Relaxed structures: UPb3

In UPb3, every Pb atom was replaced by Ga, Ge or Sn. Each began in the structure of UPb3, and the atoms and the lattice relaxed within its symmetry.

UPb3 (P4/mmm), spin-polarized, relaxed in PBEsol:
{"group": "P4/mmm", "cell": {"a": 4.741, "c": 4.728}, "sites": [["Pb", "1c", 0.5, 0.5, 0], ["Pb", "2e", 0, 0.5, 0.5], ["U", "1a", 0, 0, 0]]}

UGa3 (P4/mmm), spin-polarized, not the ground state, relaxed in PBEsol:
{"group": "P4/mmm", "cell": {"a": 4.184, "c": 4.205}, "sites": [["Ga", "1c", 0.5, 0.5, 0], ["Ga", "2e", 0, 0.5, 0.5], ["U", "1a", 0, 0, 0]]}

UGa3 (P4/mmm), spin-polarized, not the ground state, relaxed in r2SCAN:
{"group": "P4/mmm", "cell": {"a": 4.279, "c": 4.26}, "sites": [["Ga", "1c", 0.5, 0.5, 0], ["Ga", "2e", 0, 0.5, 0.5], ["U", "1a", 0, 0, 0]]}

UGa3 (P4/mmm), spin-polarized, not the ground state, relaxed in HSE06:
{"group": "P4/mmm", "cell": {"a": 4.286, "c": 4.273}, "sites": [["Ga", "1c", 0.5, 0.5, 0], ["Ga", "2e", 0, 0.5, 0.5], ["U", "1a", 0, 0, 0]]}

UGe3 (Pm-3m), relaxed in PBEsol:
{"group": "Pm-3m", "cell": {"a": 4.143}, "sites": [["Ge", "3c", 0, 0.5, 0.5], ["U", "1a", 0, 0, 0]]}

USn3 (P4/mmm), spin-polarized, relaxed in PBEsol:
{"group": "P4/mmm", "cell": {"a": 4.559, "c": 4.541}, "sites": [["Sn", "1c", 0.5, 0.5, 0], ["Sn", "2e", 0, 0.5, 0.5], ["U", "1a", 0, 0, 0]]}
